Relaxed structures: BN

One point defect at a time was put into BN: B-on-N antisite; B interstitial; H interstitial. The perfect cell has 64 atoms. Its lattice was held, and the atoms relaxed.

A neutral B-on-N antisite in BN (R3m), 64-atom cell, relaxed in r2SCAN+rVV10:
{"group": "R3m", "cell": {"a": 10.001, "c": 19.515}, "sites": [["B", "3a", 0, 0, 0.1161], ["B", "3a", 0, 0, 0.2521], ["B", "3a", 0, 0, 0.7441], ["B", "9b", 0.0001, 0.5001, 0.7518], ["B", "9b", 0.0833, 0.1665, 0.9163], ["B", "9b", 0.0834, 0.1668, 0.4134], ["B", "9b", 0.1666, 0.0833, 0.5823], ["B", "9b", 0.1667, 0.3334, 0.5827], ["B", "9b", 0.1813, 0.0906, 0.0981], ["B", "18c", 0.0831, 0.4164, 0.9171], ["B", "18c", 0.0857, 0.4172, 0.4127], ["N", "3a", 0, 0, 0.5818], ["N", "9b", 0.0002, 0.5001, 0.0779], ["N", "9b", 0.0829, 0.1657, 0.7449], ["N", "9b", 0.0834, 0.1668, 0.2517], ["N", "9b", 0.1666, 0.0833, 0.9161], ["N", "9b", 0.1667, 0.3334, 0.9172], ["N", "9b", 0.1669, 0.0834, 0.4144], ["N", "18c", 0, 0.25, 0.5828], ["N", "18c", 0.0797, 0.4117, 0.7525]]}

A neutral B-on-N antisite in BN (R3m), 64-atom cell, relaxed in rVV10:
{"group": "R3m", "cell": {"a": 10.065, "c": 19.878}, "sites": [["B", "3a", 0, 0, 0.1125], ["B", "3a", 0, 0, 0.2518], ["B", "3a", 0, 0, 0.7444], ["B", "9b", 0.0001, 0.5, 0.7517], ["B", "9b", 0.0833, 0.1666, 0.9166], ["B", "9b", 0.0834, 0.1668, 0.4136], ["B", "9b", 0.1667, 0.0833, 0.5823], ["B", "9b", 0.1667, 0.3334, 0.5828], ["B", "9b", 0.1809, 0.0905, 0.0967], ["B", "18c", 0.0832, 0.4164, 0.9172], ["B", "18c", 0.0858, 0.4173, 0.4129], ["N", "3a", 0, 0, 0.5819], ["N", "9b", 0.0002, 0.5001, 0.0783], ["N", "9b", 0.0828, 0.1657, 0.7451], ["N", "9b", 0.0834, 0.1668, 0.2516], ["N", "9b", 0.1666, 0.0833, 0.9164], ["N", "9b", 0.1667, 0.3333, 0.9174], ["N", "9b", 0.1669, 0.0834, 0.4146], ["N", "18c", 0, 0.25, 0.5829], ["N", "18c", 0.0796, 0.4115, 0.7524]]}

A neutral B interstitial in BN (R3m), 64-atom cell, spin-polarized, relaxed in r2SCAN+rVV10:
65
Lattice="-5.6445 0 -6.6177 3.0149 5.0005 -6.4467 3.0149 -5.0005 -6.4467" pbc="T T T"
N -0.424 -1.25 -16.423
N 1.785 0.02 -16.353
N -0.402 1.253 -16.375
B -0.124 -1.25 -14.956
B -0.452 -1.25 -13.273
N -1.914 3.75 -13.064
N -1.914 -3.75 -13.045
B -2.637 -2.49 -13.027
N -1.938 -1.25 -12.994
B -2.637 -0.011 -13.027
N -1.914 1.25 -13.045
B -0.47 3.75 -12.994
B -0.464 -3.751 -12.937
B 1.684 -2.51 -12.88
N 2.41 -1.25 -12.919
B 3.85 -1.25 -12.935
B 1.684 0.009 -12.88
N 4.579 -0.001 -12.916
B -0.464 1.25 -12.937
N 2.418 1.255 -12.895
B 3.857 1.253 -12.908
N 0.251 2.507 -12.948
B 1.693 2.502 -12.926
N 0.258 -2.527 -12.843
N 0.258 0.027 -12.843
B -1.959 -3.742 -9.896
N -3.418 -1.25 -9.85
N -3.417 1.247 -9.928
B -1.959 1.242 -9.896
N -1.23 2.48 -9.906
N 0.915 -3.747 -9.769
N -1.252 -2.498 -9.821
B 0.191 -2.499 -9.795
N 3.066 -2.505 -9.807
B -1.972 -1.25 -9.842
N 0.912 -1.25 -9.753
B 2.343 -1.25 -9.791
N -1.252 -0.003 -9.821
B 0.191 -0.002 -9.795
N 3.066 0.005 -9.807
B 4.48 0.055 -9.842
N 0.915 1.247 -9.769
B 2.347 1.26 -9.764
B 0.204 2.494 -9.815
B -1.906 3.75 -9.806
N 0.916 3.75 -9.765
N 3.078 2.501 -9.721
N -0.6 -1.25 -6.483
B 0.842 -1.25 -6.455
N -2.763 -0.007 -6.501
B -1.322 -0.002 -6.48
B 0.842 1.247 -6.461
N 1.564 2.501 -6.47
B 3.013 2.497 -6.462
N 1.56 -2.501 -6.436
N 1.56 0.001 -6.436
N -0.597 1.245 -6.449
B -2.811 0.006 -3.369
B 1.465 2.446 -3.396
B 1.502 -2.49 -3.269
B -0.661 -1.25 -3.281
N 0.063 -0.001 -3.274
B 1.502 -0.01 -3.269
B -0.668 1.241 -3.318
B -0.002 0.004 -0.015

A neutral B interstitial in BN (R3m), 64-atom cell, spin-polarized, relaxed in rVV10:
65
Lattice="-5.6792 0 -6.7395 3.0358 5.0326 -6.5674 3.0358 -5.0326 -6.5674" pbc="T T T"
N -0.441 -1.258 -16.681
N -0.41 1.261 -16.676
N 1.792 0.021 -16.64
B -0.1 -1.258 -15.213
B -0.439 -1.258 -13.529
N -1.915 -3.775 -13.288
B -2.642 -2.506 -13.282
N -1.938 -1.258 -13.263
B -2.642 -0.01 -13.282
N -1.915 1.259 -13.288
N -1.916 3.774 -13.301
B -0.457 -3.776 -13.18
N 2.437 -1.258 -13.156
B 3.886 -1.258 -13.175
N 4.619 0 -13.158
B -0.457 1.259 -13.18
B 3.893 1.261 -13.152
N 0.264 2.523 -13.187
B 1.715 2.519 -13.169
B -0.463 3.774 -13.233
N 0.271 -2.545 -13.094
B 1.707 -2.526 -13.122
N 0.271 0.029 -13.094
B 1.707 0.01 -13.122
N 2.445 1.264 -13.137
B -1.978 -3.766 -10.074
N -3.446 1.255 -10.109
B -1.978 1.25 -10.074
N -1.244 2.495 -10.072
N 0.915 -3.771 -9.957
N -1.266 -2.513 -10.01
B 0.187 -2.515 -9.983
N 3.079 -2.522 -9.992
N -3.446 -1.258 -10.04
B -1.991 -1.258 -10.03
B 2.352 -1.258 -9.979
N -1.266 -0.003 -10.01
B 0.187 -0.002 -9.983
N 3.079 0.006 -9.992
B 4.502 0.055 -10.013
N 0.915 1.255 -9.957
B 2.356 1.268 -9.951
B 0.199 2.51 -9.994
N 0.913 -1.258 -9.944
N 3.091 2.517 -9.906
B -1.924 3.774 -9.938
N 0.916 3.774 -9.944
N 1.58 -2.517 -6.565
N -0.594 -1.258 -6.608
B 0.857 -1.258 -6.584
N -2.772 -0.007 -6.619
B -1.321 -0.002 -6.602
N 1.58 0 -6.565
N -0.591 1.253 -6.57
B 0.857 1.255 -6.584
N 1.584 2.517 -6.591
B 3.041 2.513 -6.581
B -2.837 0.007 -3.427
B -0.68 1.248 -3.384
B 1.466 2.462 -3.445
B 1.504 -2.506 -3.334
B -0.673 -1.258 -3.343
N 0.055 -0.001 -3.339
B 1.504 -0.01 -3.334
B 0.005 0.003 -0.013

A neutral H interstitial in BN (R3m), 64-atom cell, spin-polarized, relaxed in r2SCAN+rVV10:
{"group": "R3m", "cell": {"a": 10.001, "c": 19.515}, "sites": [["B", "3a", 0, 0, 0.0031], ["B", "3a", 0, 0, 0.4988], ["B", "9b", 0.0004, 0.5002, 0.5005], ["B", "9b", 0.0832, 0.1663, 0.6693], ["B", "9b", 0.0837, 0.1674, 0.164], ["B", "9b", 0.1666, 0.0833, 0.8358], ["B", "9b", 0.167, 0.3341, 0.3355], ["B", "9b", 0.1691, 0.0845, 0.3348], ["B", "18c", 0.0003, 0.2501, 0.5008], ["B", "18c", 0.0834, 0.4165, 0.6701], ["H", "3a", 0, 0, 0.2585], ["N", "3a", 0, 0, 0.3123], ["N", "3a", 0, 0, 0.8365], ["N", "9b", 0.0001, 0.5, 0.3367], ["N", "9b", 0.0834, 0.1668, 0.0034], ["N", "9b", 0.0835, 0.1671, 0.5013], ["N", "9b", 0.1664, 0.0832, 0.6692], ["N", "9b", 0.1667, 0.0833, 0.1647], ["N", "9b", 0.1667, 0.3335, 0.1659], ["N", "18c", 0.0001, 0.25, 0.8353], ["N", "18c", 0.0003, 0.2499, 0.3364]]}

A neutral H interstitial in BN (R3m), 64-atom cell, spin-polarized, relaxed in rVV10:
{"group": "R3m", "cell": {"a": 10.065, "c": 19.878}, "sites": [["B", "3a", 0, 0, 0.2494], ["B", "3a", 0, 0, 0.7531], ["B", "9b", 0.0004, 0.5002, 0.2506], ["B", "9b", 0.0832, 0.1663, 0.4193], ["B", "9b", 0.0837, 0.1674, 0.9143], ["B", "9b", 0.1666, 0.0833, 0.5857], ["B", "9b", 0.1671, 0.3341, 0.0852], ["B", "9b", 0.17, 0.085, 0.0842], ["B", "18c", 0.0003, 0.2501, 0.2509], ["B", "18c", 0.0836, 0.4166, 0.42], ["H", "3a", 0, 0, 0.0099], ["N", "3a", 0, 0, 0.0631], ["N", "3a", 0, 0, 0.5864], ["N", "9b", 0.0001, 0.5, 0.0867], ["N", "9b", 0.0834, 0.1667, 0.7534], ["N", "9b", 0.0835, 0.167, 0.2513], ["N", "9b", 0.1664, 0.0832, 0.4191], ["N", "9b", 0.1667, 0.0833, 0.9151], ["N", "9b", 0.1667, 0.3335, 0.9161], ["N", "18c", 0, 0.25, 0.5853], ["N", "18c", 0.0002, 0.25, 0.0861]]}
